Relaxed structures: MgMnNi4Au2N2

In MgMnNi4Au2N2, every Ni atom was replaced by Co, Pd or Pt. Each began in the structure of MgMnNi4Au2N2, and the atoms and the lattice relaxed within its symmetry.

MgMnNi4Au2N2 (I4/mmm), spin-polarized, not the ground state, relaxed in OFR2 (VASP):
{"group": "I4/mmm", "cell": {"a": 5.384, "c": 7.993}, "sites": [["Au", "4c", 0, 0.5, 0], ["Mg", "2b", 0, 0, 0.5], ["Mn", "2a", 0, 0, 0], ["N", "4e", 0, 0, 0.2371], ["Ni", "8f", 0.25, 0.25, 0.25]]}

MgMnNi4Au2N2 (I4/mmm), spin-polarized, not the ground state, relaxed in HISS (our DFT code) (doubtful):
{"group": "I4/mmm", "cell": {"a": 5.525, "c": 7.954}, "sites": [["Au", "4c", 0, 0.5, 0], ["Mg", "2b", 0, 0, 0.5], ["Mn", "2a", 0, 0, 0], ["N", "4e", 0, 0, 0.2408], ["Ni", "8f", 0.25, 0.25, 0.25]]}

MgMnCo4Au2N2 (I4/mmm), spin-polarized, relaxed in PBEsol (our DFT code):
{"group": "I4/mmm", "cell": {"a": 5.304, "c": 8.071}, "sites": [["Au", "4c", 0, 0.5, 0], ["Co", "8f", 0.25, 0.25, 0.25], ["Mg", "2b", 0, 0, 0.5], ["Mn", "2a", 0, 0, 0], ["N", "4e", 0, 0, 0.2349]]}

MgMnCo4Au2N2 (I4/mmm), spin-polarized, relaxed in HISS (our DFT code):
{"group": "I4/mmm", "cell": {"a": 5.577, "c": 8.192}, "sites": [["Au", "4c", 0, 0.5, 0], ["Co", "8f", 0.25, 0.25, 0.25], ["Mg", "2b", 0, 0, 0.5], ["Mn", "2a", 0, 0, 0], ["N", "4e", 0, 0, 0.2416]]}

MgMnCo4Au2N2 (I4/mmm), spin-polarized, relaxed in HSE06 (our DFT code):
{"group": "I4/mmm", "cell": {"a": 5.494, "c": 8.218}, "sites": [["Au", "4c", 0, 0.5, 0], ["Co", "8f", 0.25, 0.25, 0.25], ["Mg", "2b", 0, 0, 0.5], ["Mn", "2a", 0, 0, 0], ["N", "4e", 0, 0, 0.2392]]}

MgMnPd4Au2N2 (I4/mmm), spin-polarized, not the ground state, relaxed in PBEsol (our DFT code):
{"group": "I4/mmm", "cell": {"a": 5.838, "c": 7.952}, "sites": [["Au", "4c", 0, 0.5, 0], ["Mg", "2b", 0, 0, 0.5], ["Mn", "2a", 0, 0, 0], ["N", "4e", 0, 0, 0.2342], ["Pd", "8f", 0.25, 0.25, 0.25]]}

MgMnPd4Au2N2 (I4/mmm), spin-polarized, not the ground state, relaxed in HISS (our DFT code):
{"group": "I4/mmm", "cell": {"a": 5.901, "c": 7.972}, "sites": [["Au", "4c", 0, 0.5, 0], ["Mg", "2b", 0, 0, 0.5], ["Mn", "2a", 0, 0, 0], ["N", "4e", 0, 0, 0.24], ["Pd", "8f", 0.25, 0.25, 0.25]]}

MgMnPd4Au2N2 (I4/mmm), spin-polarized, not the ground state, relaxed in HSE06 (our DFT code):
{"group": "I4/mmm", "cell": {"a": 5.898, "c": 7.996}, "sites": [["Au", "4c", 0, 0.5, 0], ["Mg", "2b", 0, 0, 0.5], ["Mn", "2a", 0, 0, 0], ["N", "4e", 0, 0, 0.2385], ["Pd", "8f", 0.25, 0.25, 0.25]]}

MgMnPt4Au2N2 (I4/mmm), spin-polarized, not the ground state, relaxed in PBEsol (our DFT code):
{"group": "I4/mmm", "cell": {"a": 5.877, "c": 8.011}, "sites": [["Au", "4c", 0, 0.5, 0], ["Mg", "2b", 0, 0, 0.5], ["Mn", "2a", 0, 0, 0], ["N", "4e", 0, 0, 0.2342], ["Pt", "8f", 0.25, 0.25, 0.25]]}

MgMnPt4Au2N2 (I4/mmm), spin-polarized, not the ground state, relaxed in OFR2 (VASP):
{"group": "I4/mmm", "cell": {"a": 5.921, "c": 7.976}, "sites": [["Au", "4c", 0, 0.5, 0], ["Mg", "2b", 0, 0, 0.5], ["Mn", "2a", 0, 0, 0], ["N", "4e", 0, 0, 0.2367], ["Pt", "8f", 0.25, 0.25, 0.25]]}

MgMnPt4Au2N2 (I4/mmm), spin-polarized, not the ground state, relaxed in HISS (our DFT code):
{"group": "I4/mmm", "cell": {"a": 5.918, "c": 8.023}, "sites": [["Au", "4c", 0, 0.5, 0], ["Mg", "2b", 0, 0, 0.5], ["Mn", "2a", 0, 0, 0], ["N", "4e", 0, 0, 0.2388], ["Pt", "8f", 0.25, 0.25, 0.25]]}

MgMnPt4Au2N2 (I4/mmm), spin-polarized, not the ground state, relaxed in HSE06 (our DFT code):
{"group": "I4/mmm", "cell": {"a": 5.921, "c": 8.053}, "sites": [["Au", "4c", 0, 0.5, 0], ["Mg", "2b", 0, 0, 0.5], ["Mn", "2a", 0, 0, 0], ["N", "4e", 0, 0, 0.2373], ["Pt", "8f", 0.25, 0.25, 0.25]]}

MgMnPt4Au2N2 (I4/mmm), held on the lattice of MgMnNi4Au2N2, spin-polarized, relaxed in r2SCAN (our DFT code):
{"group": "I4/mmm", "cell": {"a": 5.408, "c": 8.034}, "sites": [["Au", "4c", 0, 0.5, 0], ["Mg", "2b", 0, 0, 0.5], ["Mn", "2a", 0, 0, 0], ["N", "4e", 0, 0, 0.2284], ["Pt", "8f", 0.25, 0.25, 0.25]]}

MgMnPt4Au2N2 (I4/mmm), held on the lattice of MgMnNi4Au2N2, spin-polarized, relaxed in PBEsol (our DFT code):
{"group": "I4/mmm", "cell": {"a": 5.366, "c": 7.983}, "sites": [["Au", "4c", 0, 0.5, 0], ["Mg", "2b", 0, 0, 0.5], ["Mn", "2a", 0, 0, 0], ["N", "4e", 0, 0, 0.2265], ["Pt", "8f", 0.25, 0.25, 0.25]]}

MgMnPt4Au2N2 (I4/mmm), held on the lattice of MgMnNi4Au2N2, spin-polarized, relaxed in HISS (our DFT code):
{"group": "I4/mmm", "cell": {"a": 5.525, "c": 7.954}, "sites": [["Au", "4c", 0, 0.5, 0], ["Mg", "2b", 0, 0, 0.5], ["Mn", "2a", 0, 0, 0], ["N", "4e", 0, 0, 0.234], ["Pt", "8f", 0.25, 0.25, 0.25]]}

MgMnPt4Au2N2 (I4/mmm), held on the lattice of MgMnNi4Au2N2, spin-polarized, relaxed in HSE06 (our DFT code):
{"group": "I4/mmm", "cell": {"a": 5.499, "c": 7.984}, "sites": [["Au", "4c", 0, 0.5, 0], ["Mg", "2b", 0, 0, 0.5], ["Mn", "2a", 0, 0, 0], ["N", "4e", 0, 0, 0.2324], ["Pt", "8f", 0.25, 0.25, 0.25]]}
